Relaxed structures: SnS2

Sheets with different numbers of (0001) layers were taken from layered SnS2, stacked as in the bulk. Each sheet stands free in vacuum, and its atoms and in-plane lattice relaxed.

A sheet of SnS2 (P63mc), 1 layer, relaxed in r2SCAN+D3(BJ) (VASP):
3
Lattice="3.656 0 0 -1.828 3.1662 0 0 0 15.9603" pbc="T T F"
S 0 0 6.515
Sn 1.828 1.055 7.981
S 0 2.111 9.446

A sheet of SnS2 (P63mc), 2 layers, relaxed in r2SCAN+D3(BJ) (VASP):
6
Lattice="3.657 0 0 -1.8285 3.1671 0 0 0 21.7815" pbc="T T F"
S 0 0 6.438
Sn 1.829 1.056 7.902
S 0 2.111 9.366
S 0 0 12.417
Sn 0 2.111 13.88
S 1.829 1.056 15.344

A sheet of SnS2 (P63mc), 3 layers, relaxed in r2SCAN+D3(BJ) (VASP):
9
Lattice="3.6571 0 0 -1.8285 3.1671 0 0 0 27.6027" pbc="T T F"
S 0 0 6.356
Sn 1.829 1.056 7.821
S 0 2.111 9.284
S 0 0 12.339
Sn 0 2.111 13.802
S 1.829 1.056 15.265
S 0 0 18.319
Sn 1.829 1.056 19.783
S 0 2.111 21.247

A sheet of SnS2 (P63mc), 4 layers, relaxed in r2SCAN+D3(BJ) (VASP):
12
Lattice="3.6573 0 0 -1.8286 3.1673 0 0 0 33.4239" pbc="T T F"
S 0 0 6.291
Sn 1.829 1.056 7.757
S 0 2.112 9.22
S 0 0 12.266
Sn 0 2.112 13.729
S 1.829 1.056 15.192
S 0 0 18.235
Sn 1.829 1.056 19.699
S 0 2.112 21.161
S 0 0 24.203
Sn 0 2.112 25.666
S 1.829 1.056 27.13
